Relaxed structures: InGaS2

In InGaS2, every S atom was replaced by O or Se. Each began in the structure of InGaS2, and the atoms and the lattice relaxed within its symmetry.

InGaO2 (R3m), relaxed in PBE+D3(BJ) (VASP):
{"group": "R3m", "cell": {"a": 3.27, "c": 19.663}, "sites": [["Ga", "3a", 0, 0, 0.9278], ["In", "3a", 0, 0, 0.0634], ["O", "3a", 0, 0, 0.2307], ["O", "3a", 0, 0, 0.4441]]}

InGaSe2 (R3m), held on the lattice of InGaS2, relaxed in PBE+D3(BJ) (VASP):
{"group": "R3m", "cell": {"a": 3.723, "c": 23.637}, "sites": [["Ga", "3a", 0, 0, 0.9426], ["In", "3a", 0, 0, 0.0514], ["Se", "3a", 0, 0, 0.2263], ["Se", "3a", 0, 0, 0.4458]]}
